Relaxed structures: TiVC

In TiVC, every V atom was replaced by Nb, Ta or W. Each began in the structure of TiVC, and the atoms and the lattice relaxed within its symmetry.

TiVC (I41md), relaxed in optB86b-vdW (VASP):
{"group": "I4_1md", "cell": {"a": 6.052, "c": 7.758}, "sites": [["C", "8b", 0, 0.2581, 0.8703], ["Ti", "8b", 0, 0.2623, 0.1392], ["V", "8b", 0, 0.2298, 0.6155]]}

TiVC (I41md), relaxed in r2SCAN-L (VASP):
{"group": "I4_1md", "cell": {"a": 6.113, "c": 7.682}, "sites": [["C", "8b", 0, 0.2586, 0.87], ["Ti", "8b", 0, 0.2651, 0.142], ["V", "8b", 0, 0.2269, 0.613]]}

TiVC (I41md), relaxed in r2SCAN+SOC (our DFT code):
{"group": "I4_1md", "cell": {"a": 6.094, "c": 7.707}, "sites": [["C", "8b", 0, 0.2593, 0.8698], ["Ti", "8b", 0, 0.2652, 0.1405], ["V", "8b", 0, 0.227, 0.6147]]}

TiVC (I41md), relaxed in HSE06 (our DFT code):
{"group": "I4_1md", "cell": {"a": 6.088, "c": 7.561}, "sites": [["C", "8b", 0, 0.2609, 0.8694], ["Ti", "8b", 0, 0.2683, 0.1437], ["V", "8b", 0, 0.2242, 0.6119]]}

TiNbC (I41md), relaxed in PBEsol (our DFT code):
{"group": "I4_1md", "cell": {"a": 6.078, "c": 8.644}, "sites": [["C", "8b", 0, 0.2444, 0.6277], ["Nb", "8b", 0, 0.2493, 0.3763], ["Ti", "8b", 0, 0.2569, 0.871]]}

TiNbC (I41md), relaxed in r2SCAN+SOC (our DFT code):
{"group": "I4_1md", "cell": {"a": 6.117, "c": 8.735}, "sites": [["C", "8b", 0, 0.2439, 0.628], ["Nb", "8b", 0, 0.2497, 0.3768], ["Ti", "8b", 0, 0.2573, 0.8702]]}

TiNbC (I41md), relaxed in HSE06 (our DFT code):
{"group": "I4_1md", "cell": {"a": 6.091, "c": 8.66}, "sites": [["C", "8b", 0, 0.2435, 0.6282], ["Nb", "8b", 0, 0.2492, 0.3763], ["Ti", "8b", 0, 0.2582, 0.8705]]}

TiTaC (I41md), relaxed in PBEsol (our DFT code):
{"group": "I4_1md", "cell": {"a": 6.051, "c": 8.647}, "sites": [["C", "8b", 0, 0.2452, 0.6276], ["Ta", "8b", 0, 0.2513, 0.3765], ["Ti", "8b", 0, 0.2556, 0.8709]]}

TiTaC (I41md), relaxed in r2SCAN+SOC (our DFT code):
{"group": "I4_1md", "cell": {"a": 6.092, "c": 8.686}, "sites": [["C", "8b", 0, 0.2454, 0.6277], ["Ta", "8b", 0, 0.2509, 0.3763], ["Ti", "8b", 0, 0.2566, 0.871]]}

TiTaC (I41md), relaxed in HSE06 (our DFT code):
{"group": "I4_1md", "cell": {"a": 6.069, "c": 8.667}, "sites": [["C", "8b", 0, 0.2442, 0.6281], ["Ta", "8b", 0, 0.251, 0.3765], ["Ti", "8b", 0, 0.2572, 0.8704]]}

TiWC (I41md), relaxed in PBEsol (our DFT code):
{"group": "I4_1md", "cell": {"a": 6.208, "c": 7.657}, "sites": [["C", "8b", 0, 0.2513, 0.876], ["Ti", "8b", 0, 0.2706, 0.1433], ["W", "8b", 0, 0.2346, 0.6057]]}

TiWC (I41md), relaxed in optB86b-vdW (VASP):
{"group": "I4_1md", "cell": {"a": 6.248, "c": 7.67}, "sites": [["C", "8b", 0, 0.2511, 0.8762], ["Ti", "8b", 0, 0.2704, 0.1444], ["W", "8b", 0, 0.2354, 0.6044]]}

TiWC (I41md), relaxed in r2SCAN-L (VASP):
{"group": "I4_1md", "cell": {"a": 6.276, "c": 7.655}, "sites": [["C", "8b", 0, 0.2511, 0.8763], ["Ti", "8b", 0, 0.2706, 0.1451], ["W", "8b", 0, 0.2355, 0.6036]]}

TiWC (I41md), relaxed in r2SCAN+SOC (our DFT code):
{"group": "I4_1md", "cell": {"a": 6.258, "c": 7.649}, "sites": [["C", "8b", 0, 0.2516, 0.876], ["Ti", "8b", 0, 0.271, 0.1444], ["W", "8b", 0, 0.2345, 0.6046]]}

TiWC (I41md), relaxed in HSE06 (our DFT code):
{"group": "I4_1md", "cell": {"a": 6.231, "c": 7.619}, "sites": [["C", "8b", 0, 0.2511, 0.8764], ["Ti", "8b", 0, 0.2718, 0.1438], ["W", "8b", 0, 0.2348, 0.6048]]}

TiNbC (I41md), held on the lattice of TiVC, relaxed in r2SCAN (our DFT code):
{"group": "I4_1md", "cell": {"a": 6.104, "c": 7.684}, "sites": [["C", "8b", 0, 0.2449, 0.8794], ["Nb", "8b", 0, 0.2406, 0.6053], ["Ti", "8b", 0, 0.2682, 0.1403]]}

TiNbC (I41md), held on the lattice of TiVC, relaxed in PBEsol (our DFT code):
{"group": "I4_1md", "cell": {"a": 6.012, "c": 7.754}, "sites": [["C", "8b", 0, 0.2446, 0.8791], ["Nb", "8b", 0, 0.2435, 0.6088], ["Ti", "8b", 0, 0.2643, 0.1372]]}

TiNbC (I41md), held on the lattice of TiVC, relaxed in r2SCAN+SOC (our DFT code):
{"group": "I4_1md", "cell": {"a": 6.094, "c": 7.706}, "sites": [["C", "8b", 0, 0.2448, 0.8794], ["Nb", "8b", 0, 0.2411, 0.606], ["Ti", "8b", 0, 0.2676, 0.1396]]}

TiNbC (I41md), held on the lattice of TiVC, relaxed in HSE06 (our DFT code):
{"group": "I4_1md", "cell": {"a": 6.088, "c": 7.56}, "sites": [["C", "8b", 0, 0.2451, 0.8795], ["Nb", "8b", 0, 0.2387, 0.6035], ["Ti", "8b", 0, 0.2704, 0.142]]}
